Relaxed structures: Li3PO4

One point defect at a time was put into Li3PO4: O vacancy (site 1 of 3); P vacancy. The perfect cell has 32 atoms. Its lattice was held, and the atoms relaxed.

A neutral O vacancy (site 1 of 3) in Li3PO4 (Pmn21), 32-atom cell, relaxed in PBE (VASP):
31
Lattice="0 -5.2747 -4.8979 0 5.2747 -4.8979 6.1481 0 -4.8979" pbc="T T T"
O 3.091 0.532 -11.758
O 6.12 0.991 -11.324
Li 4.653 -1.704 -9.752
Li 2.94 0.734 -9.807
Li 4.672 3.608 -9.789
P 6.04 1.012 -9.725
O 4.865 -3.623 -9.296
O 0.015 -0.551 -9.275
O 6.131 -0.533 -9.289
O 1.28 1.662 -9.262
O 3.081 -0.961 -8.905
P 3.094 4.326 -7.357
Li 1.558 -3.551 -7.339
Li 4.609 -3.558 -7.328
P 3.083 -0.929 -7.347
Li 1.534 1.717 -7.264
Li 0.015 -0.779 -7.247
Li 4.616 1.705 -7.197
O 3.099 0.557 -6.868
O 4.359 -1.664 -6.822
O 1.806 -1.649 -6.82
O 1.814 3.61 -6.83
O 4.375 3.593 -6.843
P 0.007 -4.351 -4.885
Li 1.499 -1.687 -4.854
Li 3.027 0.814 -4.852
Li 1.522 3.515 -4.852
O 1.293 1.66 -4.37
O 3.104 -0.989 -4.017
Li 0.023 -0.822 -2.443
O 0.029 0.936 -1.545

A neutral P vacancy in Li3PO4 (Pmn21), 32-atom cell, spin-polarized, relaxed in PBE (VASP):
31
Lattice="0 -5.2747 -4.8979 0 5.2747 -4.8979 6.1481 0 -4.8979" pbc="T T T"
O 4.537 -1.565 -11.86
O 3.074 0.224 -11.779
Li 4.572 -1.694 -9.853
P 6.146 -4.331 -9.824
Li 3.074 0.726 -9.741
Li 4.664 3.547 -9.619
O 6.124 -0.541 -9.358
O 4.873 -3.61 -9.266
O 4.849 1.641 -9.309
O 3.074 -0.989 -8.841
Li 0.075 -0.74 -7.359
Li 6.073 -0.74 -7.359
Li 1.507 -3.563 -7.319
Li 4.641 -3.563 -7.319
P 3.074 -0.954 -7.281
Li 1.63 1.772 -7.33
Li 4.519 1.772 -7.33
O 1.611 3.709 -6.963
O 1.801 -1.68 -6.751
O 4.347 -1.68 -6.751
O 3.074 0.531 -6.789
O 0.047 1.02 -6.478
O 6.101 1.02 -6.478
Li 1.576 3.58 -4.955
P 0.002 0.944 -4.926
Li 3.074 0.805 -4.75
Li 1.484 -1.727 -4.721
O 0.024 4.734 -4.46
O 1.299 -3.633 -4.411
O 1.276 1.665 -4.368
O 3.074 -1.03 -3.646
